TiMo4In (F-43m)

TiMo4In was derived from TiFe4In (F-43m) by replacing Fe by Mo.

How was it computed?
r2SCAN: meta-GGA DFT (our DFT code), gave the structure
HSE06: hybrid DFT (VASP), at the r2SCAN geometry
PBEsol: plane-wave DFT (our DFT code), relaxed for itself
PET-OMat-S: machine-learned potential, relaxed for itself

Computing times, on virtual CPUs of a shared AMD EPYC server
Method | k-points | One run
r2SCAN (our DFT code) | 10×10×10 | 38 s on 1 CPU
PBEsol (our DFT code) | 10×10×10 | 34 s on 1 CPU
MS-B86bl (VASP) | 10×10×10 | not given
r2SCAN+rVV10 (VASP) | 10×10×10 | not given
HSE06 (VASP) | 8×8×8 | not given
PET-OMat-S | n/a | under 1 s on 1 CPU
PBEsol+DMFT (w2dynamics) | 14×14×14 | not given
One run is the wall time to compute the 6-atom cell from scratch, at fixed geometry with those k-points, plus any analysis of its bands, orbitals and charges, which differs between methods. HSE06 (VASP) takes its exact exchange from every second k-point along each axis. DMFT's k-points and times are for primitive cells, which can have fewer atoms, and one run covers its bands and all the iterations of its loop.

HSE06 tends to make a metal's bands too wide and its moments too large, so a GGA is often nearer to measurement. The density of states is a broadened average over interpolated bands, and can be 20% or more from the value at the Fermi level itself.

Where are the atoms?
The crystal is cubic (F-43m). Its primitive cell in POSCAR format:
TiMo4In
1.0
5.2604 0 0
2.6302 4.5557 0
2.6302 1.5186 4.2951
Ti Mo In
1 4 1
Direct
0 0 0
0.3755 0.8734 0.3755
0.3755 0.3755 0.8734
0.3755 0.3755 0.3755
0.8734 0.3755 0.3755
0.75 0.75 0.75

What does the calculation predict?
Property | Method and value
Formation energy (eV/atom) | r2SCAN gives 0.136, PBEsol gives 0.145, PET-OMat-S gives 0.161
Volume per atom (Å³) | r2SCAN gives 17.16, PBEsol gives 16.81, PET-OMat-S gives 17.38
Bulk modulus (GPa) | r2SCAN gives 191, PBEsol gives 196, PET-OMat-S gives 177
Density of states at E_F (states/eV per atom) | r2SCAN gives 0.82, HSE06 gives 0.64, PBEsol gives 0.84
Shear modulus (GPa) | r2SCAN gives 71, PBEsol gives 72, PET-OMat-S gives 58
Debye temperature from elasticity (K) | r2SCAN gives 368, PBEsol gives 369, PET-OMat-S gives 334

It has no band gap in r2SCAN, and the states at the Fermi level are mainly Mo d and Ti d. It has none in HSE06 either. Dynamical mean-field theory (PBEsol+DMFT in w2dynamics; U = 3.2 eV and J = 0.53 eV on Mo d; U = 3.7 eV and J = 0.57 eV on Ti d) describes the paramagnet at 600 K. Such results depend on U and J. The paramagnet is a Fermi liquid. It has a mass enhancement of 1.1 and no large unscreened d moment.

What is known of its stability?
At 0 K, PBEsol finds no imaginary vibration at the zone centre. In r2SCAN it is unstable against its elements.